Relaxed structures: Ca5AuZn4

Films of Ca5AuZn4 with (110) faces were cut to different thicknesses. Each has the bulk's composition, and bare surfaces. The in-plane lattice was held at the bulk's, and all atoms relaxed.

Ca5AuZn4 (P4/mmm), relaxed in PBEsol:
{"group": "P4/mmm", "cell": {"a": 3.59, "c": 18.191}, "sites": [["Au", "1d", 0.5, 0.5, 0.5], ["Ca", "1a", 0, 0, 0], ["Ca", "2g", 0, 0, 0.2012], ["Ca", "2g", 0, 0, 0.4036], ["Zn", "2h", 0.5, 0.5, 0.1004], ["Zn", "2h", 0.5, 0.5, 0.2996]]}

Ca5AuZn4 (P4/mmm), relaxed in r2SCAN+D3(BJ)-ATM:
{"group": "P4/mmm", "cell": {"a": 3.609, "c": 18.222}, "sites": [["Au", "1d", 0.5, 0.5, 0.5], ["Ca", "1a", 0, 0, 0], ["Ca", "2g", 0, 0, 0.2013], ["Ca", "2g", 0, 0, 0.403], ["Zn", "2h", 0.5, 0.5, 0.1004], ["Zn", "2h", 0.5, 0.5, 0.2994]]}

The (110) surface of Ca5AuZn4 (P4/mmm), 5.1 Å film, relaxed in r2SCAN:
20
Lattice="18.4042 0 0 0 5.1329 0 0 0 15.5382" pbc="T T F"
Ca 3.666 2.566 5.796
Ca 14.738 2.566 5.796
Ca 7.345 2.566 6.443
Ca 11.06 2.566 6.443
Ca 0 2.566 6.469
Au 9.202 0 6.823
Zn 2.32 0 6.999
Zn 5.005 0 7.015
Zn 13.399 0 7.015
Zn 16.085 0 6.999
Zn 2.32 2.566 8.539
Zn 5.005 2.566 8.523
Zn 13.399 2.566 8.523
Zn 16.085 2.566 8.539
Au 9.202 2.566 8.715
Ca 0 0 9.069
Ca 7.345 0 9.096
Ca 11.06 0 9.096
Ca 3.666 0 9.742
Ca 14.738 0 9.742

The (110) surface of Ca5AuZn4 (P4/mmm), 5.1 Å film, relaxed in PBEsol:
20
Lattice="18.1867 0 0 0 5.077 0 0 0 15.5382" pbc="T T F"
Ca 3.617 2.539 5.818
Ca 14.57 2.539 5.818
Ca 7.256 2.539 6.445
Ca 10.931 2.539 6.445
Ca 0 2.539 6.48
Au 9.093 0 6.845
Zn 2.274 0 7.008
Zn 4.961 0 7.029
Zn 13.225 0 7.029
Zn 15.912 0 7.008
Zn 2.274 2.539 8.53
Zn 4.961 2.539 8.51
Zn 13.225 2.539 8.51
Zn 15.912 2.539 8.53
Au 9.093 2.539 8.694
Ca 0 0 9.058
Ca 7.256 0 9.094
Ca 10.931 0 9.094
Ca 3.617 0 9.72
Ca 14.57 0 9.72

The (110) surface of Ca5AuZn4 (P4/mmm), 5.1 Å film, relaxed in r2SCAN+D3(BJ)-ATM:
20
Lattice="18.2305 0 0 0 5.1027 0 0 0 15.5382" pbc="T T F"
Ca 3.634 2.551 5.791
Ca 14.596 2.551 5.791
Ca 7.274 2.551 6.436
Ca 10.957 2.551 6.436
Ca 0 2.551 6.468
Au 9.115 0 6.821
Zn 2.295 0 7.006
Zn 4.97 0 7.018
Zn 13.261 0 7.018
Zn 15.935 0 7.006
Zn 2.295 2.551 8.532
Zn 4.97 2.551 8.52
Zn 13.261 2.551 8.52
Zn 15.935 2.551 8.532
Au 9.115 2.551 8.717
Ca 0 0 9.07
Ca 7.274 0 9.102
Ca 10.957 0 9.102
Ca 3.634 0 9.747
Ca 14.596 0 9.747

The (110) surface of Ca5AuZn4 (P4/mmm), 7.6 Å film, relaxed in r2SCAN:
30
Lattice="18.4042 0 0 0 5.1329 0 0 0 18.0765" pbc="T T F"
Ca 3.697 2.566 6.428
Ca 14.707 2.566 6.428
Ca 0 2.566 6.475
Ca 7.404 2.566 6.496
Ca 11 2.566 6.496
Zn 1.859 0 6.684
Zn 5.529 0 6.675
Au 9.202 0 6.657
Zn 12.875 0 6.675
Zn 16.546 0 6.684
Ca 0 0 9.038
Ca 3.702 0 9.038
Ca 7.426 0 9.038
Ca 10.978 0 9.038
Ca 14.702 0 9.038
Zn 1.9 2.566 9.038
Zn 5.478 2.566 9.038
Au 9.202 2.566 9.038
Zn 12.926 2.566 9.038
Zn 16.504 2.566 9.038
Zn 1.859 0 11.393
Zn 5.529 0 11.401
Au 9.202 0 11.42
Zn 12.875 0 11.401
Zn 16.546 0 11.393
Ca 0 2.566 11.601
Ca 3.697 2.566 11.649
Ca 7.404 2.566 11.58
Ca 11 2.566 11.58
Ca 14.707 2.566 11.649

The (110) surface of Ca5AuZn4 (P4/mmm), 7.6 Å film, relaxed in PBEsol:
30
Lattice="18.1867 0 0 0 5.077 0 0 0 18.0765" pbc="T T F"
Ca 0 2.539 6.486
Ca 3.654 2.539 6.453
Ca 7.321 2.539 6.506
Ca 10.866 2.539 6.506
Ca 14.533 2.539 6.453
Zn 1.834 0 6.713
Zn 5.468 0 6.713
Au 9.093 0 6.683
Zn 12.719 0 6.713
Zn 16.353 0 6.713
Ca 0 0 9.038
Ca 3.657 0 9.038
Ca 7.337 0 9.038
Ca 10.85 0 9.038
Ca 14.529 0 9.038
Zn 1.869 2.539 9.038
Zn 5.429 2.539 9.038
Au 9.093 2.539 9.038
Zn 12.757 2.539 9.038
Zn 16.318 2.539 9.038
Zn 1.834 0 11.363
Zn 5.468 0 11.363
Au 9.093 0 11.394
Zn 12.719 0 11.363
Zn 16.353 0 11.363
Ca 0 2.539 11.59
Ca 3.654 2.539 11.623
Ca 7.321 2.539 11.57
Ca 10.866 2.539 11.57
Ca 14.533 2.539 11.623

The (110) surface of Ca5AuZn4 (P4/mmm), 7.6 Å film, relaxed in r2SCAN+D3(BJ)-ATM:
30
Lattice="18.2305 0 0 0 5.1027 0 0 0 18.0765" pbc="T T F"
Ca 3.661 2.551 6.422
Ca 14.57 2.551 6.422
Ca 0 2.551 6.469
Ca 7.328 2.551 6.49
Ca 10.903 2.551 6.49
Zn 1.84 0 6.687
Zn 5.474 0 6.674
Au 9.115 0 6.664
Zn 12.757 0 6.674
Zn 16.391 0 6.687
Ca 0 0 9.038
Ca 3.667 0 9.038
Ca 7.346 0 9.038
Ca 10.884 0 9.038
Ca 14.564 0 9.038
Zn 1.873 2.551 9.038
Zn 5.431 2.551 9.038
Au 9.115 2.551 9.038
Zn 12.8 2.551 9.038
Zn 16.357 2.551 9.038
Zn 1.84 0 11.39
Zn 5.474 0 11.402
Au 9.115 0 11.412
Zn 12.757 0 11.402
Zn 16.391 0 11.39
Ca 0 2.551 11.607
Ca 7.328 2.551 11.586
Ca 10.903 2.551 11.586
Ca 3.661 2.551 11.655
Ca 14.57 2.551 11.655

The (110) surface of Ca5AuZn4 (P4/mmm), 10.2 Å film, relaxed in r2SCAN:
40
Lattice="18.4042 0 0 0 5.1329 0 0 0 20.6147" pbc="T T F"
Ca 0 2.566 6.335
Ca 3.699 2.566 6.257
Ca 14.706 2.566 6.257
Ca 7.417 2.566 6.41
Ca 10.987 2.566 6.41
Au 9.202 0 6.719
Zn 1.882 0 6.762
Zn 5.476 0 6.773
Zn 12.928 0 6.773
Zn 16.522 0 6.762
Zn 1.909 2.566 8.704
Zn 5.448 2.566 8.716
Zn 12.956 2.566 8.716
Zn 16.495 2.566 8.704
Au 9.202 2.566 8.887
Ca 0 0 9.108
Ca 3.684 0 9.131
Ca 7.404 0 9.103
Ca 11 0 9.103
Ca 14.72 0 9.131
Ca 0 2.566 11.507
Ca 3.684 2.566 11.484
Ca 7.404 2.566 11.512
Ca 11 2.566 11.512
Ca 14.72 2.566 11.484
Au 9.202 0 11.728
Zn 1.909 0 11.911
Zn 5.448 0 11.899
Zn 12.956 0 11.899
Zn 16.495 0 11.911
Zn 5.476 2.566 13.842
Zn 12.928 2.566 13.842
Zn 1.882 2.566 13.853
Au 9.202 2.566 13.895
Zn 16.522 2.566 13.853
Ca 7.417 0 14.205
Ca 10.987 0 14.205
Ca 0 0 14.279
Ca 3.699 0 14.357
Ca 14.706 0 14.357

The (110) surface of Ca5AuZn4 (P4/mmm), 10.2 Å film, relaxed in PBEsol:
40
Lattice="18.1867 0 0 0 5.077 0 0 0 20.6147" pbc="T T F"
Ca 3.652 2.539 6.31
Ca 14.535 2.539 6.31
Ca 0 2.539 6.363
Ca 7.334 2.539 6.42
Ca 10.853 2.539 6.42
Zn 1.845 0 6.822
Zn 5.43 0 6.832
Au 9.093 0 6.767
Zn 12.757 0 6.832
Zn 16.342 0 6.822
Zn 1.864 2.539 8.723
Zn 5.407 2.539 8.729
Zn 12.779 2.539 8.729
Zn 16.322 2.539 8.723
Au 9.093 2.539 8.859
Ca 0 0 9.135
Ca 3.64 0 9.15
Ca 7.326 0 9.125
Ca 10.861 0 9.125
Ca 14.547 0 9.15
Ca 0 2.539 11.479
Ca 3.64 2.539 11.465
Ca 7.326 2.539 11.49
Ca 10.861 2.539 11.49
Ca 14.547 2.539 11.465
Au 9.093 0 11.756
Zn 1.864 0 11.892
Zn 5.407 0 11.886
Zn 12.779 0 11.886
Zn 16.322 0 11.892
Zn 1.845 2.539 13.793
Zn 5.43 2.539 13.783
Au 9.093 2.539 13.848
Zn 12.757 2.539 13.783
Zn 16.342 2.539 13.793
Ca 7.334 0 14.195
Ca 10.853 0 14.195
Ca 0 0 14.252
Ca 3.652 0 14.305
Ca 14.535 0 14.305

The (110) surface of Ca5AuZn4 (P4/mmm), 10.2 Å film, relaxed in r2SCAN+D3(BJ)-ATM:
40
Lattice="18.2305 0 0 0 5.1027 0 0 0 20.6147" pbc="T T F"
Ca 0 2.551 6.334
Ca 3.662 2.551 6.251
Ca 14.568 2.551 6.251
Ca 7.341 2.551 6.407
Ca 10.89 2.551 6.407
Au 9.115 0 6.735
Zn 1.865 0 6.773
Zn 5.42 0 6.781
Zn 12.811 0 6.781
Zn 16.365 0 6.773
Zn 1.892 2.551 8.704
Zn 5.39 2.551 8.718
Zn 12.84 2.551 8.718
Zn 16.338 2.551 8.704
Au 9.115 2.551 8.888
Ca 0 0 9.121
Ca 3.647 0 9.143
Ca 7.324 0 9.114
Ca 10.906 0 9.114
Ca 14.583 0 9.143
Ca 0 2.551 11.494
Ca 3.647 2.551 11.472
Ca 7.324 2.551 11.501
Ca 10.906 2.551 11.501
Ca 14.583 2.551 11.472
Au 9.115 0 11.727
Zn 1.892 0 11.91
Zn 5.39 0 11.896
Zn 12.84 0 11.896
Zn 16.338 0 11.91
Zn 1.865 2.551 13.841
Zn 5.42 2.551 13.834
Zn 12.811 2.551 13.834
Zn 16.365 2.551 13.841
Au 9.115 2.551 13.879
Ca 7.341 0 14.207
Ca 10.89 0 14.207
Ca 0 0 14.281
Ca 3.662 0 14.364
Ca 14.568 0 14.364
